Relaxed structures: Ta4WC5

Films of Ta4WC5 were cut with (001) or (110) faces. Each has the bulk's composition, and bare surfaces. Indices refer to the conventional cell of the ordered crystal (I4/mmm). On the cubic axes of the simpler crystal in which Ta and W aren't told apart, (001) is of the type {100} and (110) is of the type {100}. The in-plane lattice was held at the bulk's, and all atoms relaxed.

Ta4WC5 (I4/mmm), relaxed in PBEsol:
{"group": "I4/mmm", "cell": {"a": 3.128, "c": 22.072}, "sites": [["C", "2b", 0, 0, 0.5], ["C", "4e", 0, 0, 0.0994], ["C", "4e", 0, 0, 0.3002], ["Ta", "4e", 0, 0, 0.1997], ["Ta", "4e", 0, 0, 0.4009], ["W", "2a", 0, 0, 0]]}

The (001) surface of Ta4WC5 (I4/mmm), 11.0 Å film, relaxed in r2SCAN:
10
Lattice="3.1425 0 0 0 3.1425 0 0 0 21.8175" pbc="T T F"
C 0 0 6.422
Ta 1.571 1.571 6.617
Ta 0 0 8.728
C 1.571 1.571 8.706
C 0 0 10.909
W 1.571 1.571 10.909
Ta 0 0 13.09
C 1.571 1.571 13.112
Ta 1.571 1.571 15.201
C 0 0 15.395

The (001) surface of Ta4WC5 (I4/mmm), 11.0 Å film, relaxed in PBEsol:
10
Lattice="3.1275 0 0 0 3.1275 0 0 0 21.8175" pbc="T T F"
C 0 0 6.438
Ta 1.564 1.564 6.635
Ta 0 0 8.734
C 1.564 1.564 8.72
C 0 0 10.909
W 1.564 1.564 10.909
Ta 0 0 13.083
C 1.564 1.564 13.098
Ta 1.564 1.564 15.182
C 0 0 15.38

The (110) surface of Ta4WC5 (I4/mmm), 8.8 Å film, relaxed in r2SCAN:
40
Lattice="4.4442 0 0 -2.2221 11.0956 0 0 0 19.6346" pbc="T T F"
C 0 0 6.273
C 0 4.429 6.428
C 2.222 6.667 6.428
C 2.222 2.206 6.452
C 0 8.89 6.452
Ta 0 2.15 6.6
Ta 2.222 4.403 6.604
Ta 0 6.693 6.604
Ta 2.222 8.945 6.6
W 2.222 0 6.673
W 0 0 8.587
C 2.222 0 8.749
C 0 2.209 8.668
Ta 2.222 2.175 8.742
C 2.222 4.411 8.66
C 0 6.685 8.66
Ta 0 8.921 8.742
C 2.222 8.886 8.668
Ta 0 4.457 8.773
Ta 2.222 6.638 8.773
C 0 0 10.885
Ta 0 2.175 10.893
Ta 2.222 4.457 10.861
Ta 0 6.638 10.861
Ta 2.222 8.921 10.893
W 2.222 0 11.048
C 2.222 2.209 10.967
C 0 4.411 10.974
C 2.222 6.685 10.974
C 0 8.886 10.967
W 0 0 12.962
Ta 2.222 2.15 13.035
Ta 0 4.403 13.03
Ta 2.222 6.693 13.03
Ta 0 8.945 13.035
C 0 2.206 13.183
C 2.222 4.429 13.206
C 0 6.667 13.206
C 2.222 8.89 13.183
C 2.222 0 13.361

The (110) surface of Ta4WC5 (I4/mmm), 8.8 Å film, relaxed in PBEsol:
40
Lattice="4.4229 0 0 -2.2115 11.0361 0 0 0 19.6346" pbc="T T F"
C 0 0 6.372
C 0 4.404 6.434
C 2.211 6.632 6.434
C 2.211 2.183 6.475
C 0 8.853 6.475
Ta 0 2.164 6.624
Ta 2.211 4.391 6.619
Ta 0 6.645 6.619
Ta 2.211 8.872 6.624
W 2.211 0 6.699
W 0 0 8.702
C 2.211 0 8.714
C 0 2.198 8.669
C 2.211 4.393 8.665
C 0 6.643 8.665
C 2.211 8.838 8.669
Ta 2.211 2.183 8.775
Ta 0 4.431 8.771
Ta 2.211 6.605 8.771
Ta 0 8.853 8.775
C 0 0 10.921
W 2.211 0 10.933
Ta 0 2.183 10.859
Ta 2.211 4.431 10.864
Ta 0 6.605 10.864
Ta 2.211 8.853 10.859
C 2.211 2.198 10.965
C 0 4.393 10.97
C 2.211 6.643 10.97
C 0 8.838 10.965
W 0 0 12.936
Ta 2.211 2.164 13.011
Ta 0 4.391 13.015
Ta 2.211 6.645 13.015
Ta 0 8.872 13.011
C 0 2.183 13.16
C 2.211 4.404 13.201
C 0 6.632 13.201
C 2.211 8.853 13.16
C 2.211 0 13.262
